Relaxed structures: MgScS2

Films of MgScS2 with (11-20) faces were cut to different thicknesses. Each has the bulk's composition, and bare surfaces. Indices refer to the conventional cell of the ordered crystal (R-3m). On the cubic axes of the simpler crystal in which Mg and Sc aren't told apart, (11-20) is of the type {110}. The in-plane lattice was held at the bulk's, and all atoms relaxed.

The (11-20) surface of MgScS2 (R-3m), 3.6 Å film, relaxed in r2SCAN:
8
Lattice="6.517 -0.0128 0 -2.0203 5.9705 0 0 0 14.8001" pbc="T T F"
S 1.108 1.516 6.352
S 3.389 4.442 6.352
Sc 3.259 -0.006 6.844
Mg -1.01 2.985 6.932
Mg 0 0 7.869
Sc 2.248 2.979 7.957
S 4.399 1.456 8.448
S 0.098 4.501 8.448

The (11-20) surface of MgScS2 (R-3m), 3.6 Å film, relaxed in PBEsol:
8
Lattice="6.4847 0 0 -1.9987 5.9066 0 0 0 14.8001" pbc="T T F"
S 1.129 1.493 6.355
S 3.357 4.413 6.355
Sc 3.242 0 6.844
Mg -0.999 2.953 6.899
Mg 0 0 7.901
Sc 2.243 2.953 7.956
S 4.357 1.46 8.445
S 0.129 4.447 8.445

The (11-20) surface of MgScS2 (R-3m), 3.6 Å film, relaxed in r2SCAN+rVV10:
8
Lattice="6.4998 -0.0115 0 -2.0139 5.9514 0 0 0 14.8001" pbc="T T F"
S 1.107 1.511 6.353
S 3.379 4.429 6.353
Sc 3.25 -0.006 6.838
Mg -1.007 2.976 6.919
Mg 0 0 7.881
Sc 2.243 2.97 7.962
S 4.386 1.453 8.447
S 0.1 4.487 8.447

The (11-20) surface of MgScS2 (R-3m), 5.4 Å film, relaxed in r2SCAN:
12
Lattice="6.517 -0.0128 0 -2.0203 5.9705 0 0 0 16.6002" pbc="T T F"
S 1.113 1.492 6.458
S 3.384 4.466 6.458
Mg -1.01 2.985 6.62
Sc 3.259 -0.006 6.676
Mg 0 0 8.3
S 4.395 1.527 8.3
Sc 2.248 2.979 8.3
S 0.101 4.431 8.3
Sc 3.259 -0.006 9.924
Mg -1.01 2.985 9.981
S 1.113 1.492 10.142
S 3.384 4.466 10.142

The (11-20) surface of MgScS2 (R-3m), 5.4 Å film, relaxed in PBEsol:
12
Lattice="6.4847 0 0 -1.9987 5.9066 0 0 0 16.6002" pbc="T T F"
S 1.129 1.472 6.465
S 3.357 4.434 6.465
Mg -0.999 2.953 6.589
Sc 3.242 0 6.69
Mg 0 0 8.3
S 4.372 1.526 8.3
Sc 2.243 2.953 8.3
S 0.114 4.381 8.3
Sc 3.242 0 9.91
Mg -0.999 2.953 10.011
S 1.129 1.472 10.135
S 3.357 4.434 10.135

The (11-20) surface of MgScS2 (R-3m), 5.4 Å film, relaxed in r2SCAN+rVV10:
12
Lattice="6.4998 -0.0115 0 -2.0139 5.9514 0 0 0 16.6002" pbc="T T F"
S 1.112 1.486 6.46
S 3.374 4.454 6.46
Mg -1.007 2.976 6.609
Sc 3.25 -0.006 6.667
Mg 0 0 8.3
S 4.384 1.522 8.3
Sc 2.243 2.97 8.3
S 0.102 4.418 8.3
Sc 3.25 -0.006 9.933
Mg -1.007 2.976 9.991
S 1.112 1.486 10.141
S 3.374 4.454 10.141

The (11-20) surface of MgScS2 (R-3m), 7.2 Å film, relaxed in r2SCAN:
16
Lattice="6.517 -0.0128 0 -2.0203 5.9705 0 0 0 18.4002" pbc="T T F"
S 1.14 1.518 6.394
S 3.357 4.44 6.394
Sc 3.259 -0.006 6.731
Mg -1.01 2.985 6.676
Mg 0 0 8.008
S 4.422 1.51 8.33
Sc 2.248 2.979 8.253
S 0.075 4.448 8.33
Sc 3.259 -0.006 10.147
S 1.085 1.462 10.071
S 3.411 4.495 10.071
Mg -1.01 2.985 10.392
Mg 0 0 11.725
Sc 2.248 2.979 11.669
S 4.367 1.454 12.007
S 0.13 4.503 12.007

The (11-20) surface of MgScS2 (R-3m), 7.2 Å film, relaxed in PBEsol:
16
Lattice="6.4847 0 0 -1.9987 5.9066 0 0 0 18.4002" pbc="T T F"
S 1.158 1.504 6.409
S 3.328 4.403 6.409
Mg -0.999 2.953 6.663
Sc 3.242 0 6.772
Mg 0 0 8.025
S 4.397 1.511 8.348
Sc 2.243 2.953 8.263
S 0.088 4.396 8.348
Sc 3.242 0 10.137
S 1.088 1.442 10.052
S 3.398 4.464 10.052
Mg -0.999 2.953 10.375
Sc 2.243 2.953 11.629
Mg 0 0 11.737
S 4.328 1.449 11.991
S 0.158 4.457 11.991

The (11-20) surface of MgScS2 (R-3m), 7.2 Å film, relaxed in r2SCAN+rVV10:
16
Lattice="6.4998 -0.0115 0 -2.0139 5.9514 0 0 0 18.4002" pbc="T T F"
S 1.144 1.51 6.404
S 3.342 4.43 6.404
Mg -1.007 2.976 6.645
Sc 3.25 -0.006 6.722
Mg 0 0 8.024
S 4.41 1.51 8.328
Sc 2.243 2.97 8.257
S 0.075 4.43 8.328
Sc 3.25 -0.006 10.144
S 1.082 1.454 10.073
S 3.403 4.485 10.073
Mg -1.007 2.976 10.376
Sc 2.243 2.97 11.678
Mg 0 0 11.755
S 4.349 1.454 11.996
S 0.137 4.485 11.996

The (11-20) surface of MgScS2 (R-3m), 9.0 Å film, relaxed in r2SCAN:
20
Lattice="6.517 -0.0128 0 -2.0203 5.9705 0 0 0 20.2003" pbc="T T F"
S 1.149 1.501 6.434
S 3.348 4.457 6.434
Mg -1.01 2.985 6.583
Sc 3.259 -0.006 6.705
Mg 0 0 8.103
Sc 2.248 2.979 8.249
S 4.415 1.52 8.292
S 0.081 4.437 8.292
Sc 3.259 -0.006 10.1
S 1.081 1.468 10.1
Mg -1.01 2.985 10.1
S 3.416 4.49 10.1
S 4.415 1.52 11.909
S 0.081 4.437 11.909
Sc 2.248 2.979 11.951
Mg 0 0 12.098
Sc 3.259 -0.006 13.495
Mg -1.01 2.985 13.617
S 1.149 1.501 13.766
S 3.348 4.457 13.766

The (11-20) surface of MgScS2 (R-3m), 9.0 Å film, relaxed in PBEsol:
20
Lattice="6.4847 0 0 -1.9987 5.9066 0 0 0 20.2003" pbc="T T F"
S 1.163 1.493 6.458
S 3.323 4.414 6.458
Mg -0.999 2.953 6.591
Sc 3.242 0 6.748
Mg 0 0 8.119
S 4.389 1.514 8.313
Sc 2.243 2.953 8.292
S 0.097 4.393 8.313
Sc 3.242 0 10.1
S 1.079 1.445 10.1
Mg -0.999 2.953 10.1
S 3.407 4.462 10.1
S 4.389 1.514 11.887
Sc 2.243 2.953 11.908
S 0.097 4.393 11.887
Mg 0 0 12.081
Sc 3.242 0 13.453
Mg -0.999 2.953 13.61
S 1.163 1.493 13.742
S 3.323 4.414 13.742

The (11-20) surface of MgScS2 (R-3m), 9.0 Å film, relaxed in r2SCAN+rVV10:
20
Lattice="6.4998 -0.0115 0 -2.0139 5.9514 0 0 0 20.2003" pbc="T T F"
S 1.148 1.496 6.441
S 3.338 4.444 6.441
Mg -1.007 2.976 6.574
Sc 3.25 -0.006 6.702
Mg 0 0 8.11
S 4.405 1.516 8.295
Sc 2.243 2.97 8.257
S 0.081 4.424 8.295
Sc 3.25 -0.006 10.1
S 1.077 1.461 10.1
Mg -1.007 2.976 10.1
S 3.409 4.479 10.1
S 4.405 1.516 11.905
Sc 2.243 2.97 11.943
S 0.081 4.424 11.905
Mg 0 0 12.091
Sc 3.25 -0.006 13.498
Mg -1.007 2.976 13.627
S 1.148 1.496 13.759
S 3.338 4.444 13.759
